Relaxed structures: GdCd3

Films of GdCd3 were cut with (0001) or (10-10) faces. Each has the bulk's composition, and bare surfaces. The in-plane lattice was held at the bulk's, and all atoms relaxed.

The (10-10) surface of GdCd3 (P63/mmc), 11.4 Å film, spin-polarized, relaxed in PBEsol (our DFT code):
16
Lattice="4.9018 0 0 0 6.5593 0 0 0 22.4675" pbc="T T F"
Cd 1.225 3.28 6.703
Gd 1.225 0 6.765
Cd 3.676 1.79 7.43
Cd 3.676 4.769 7.43
Cd 1.225 1.789 9.44
Cd 1.225 4.771 9.44
Gd 3.676 0 10.08
Cd 3.676 3.28 10.308
Cd 1.225 0 12.16
Gd 1.225 3.28 12.388
Cd 3.676 1.491 13.027
Cd 3.676 5.068 13.027
Cd 1.225 1.49 15.037
Cd 1.225 5.07 15.037
Gd 3.676 3.28 15.702
Cd 3.676 0 15.765

The (10-10) surface of GdCd3 (P63/mmc), 11.4 Å film, spin-polarized, relaxed in r2SCAN (VASP):
16
Lattice="4.9617 0 0 0 6.6433 0 0 0 22.4675" pbc="T T F"
Cd 1.24 3.322 6.597
Gd 1.24 0 6.856
Cd 3.721 1.843 7.342
Cd 3.721 4.801 7.342
Cd 1.24 1.848 9.483
Cd 1.24 4.795 9.483
Gd 3.721 0 10
Cd 3.721 3.322 10.321
Cd 1.24 0 12.147
Gd 1.24 3.322 12.468
Cd 3.721 1.473 12.985
Cd 3.721 5.17 12.985
Cd 1.24 1.479 15.126
Cd 1.24 5.164 15.126
Gd 3.721 3.322 15.612
Cd 3.721 0 15.871
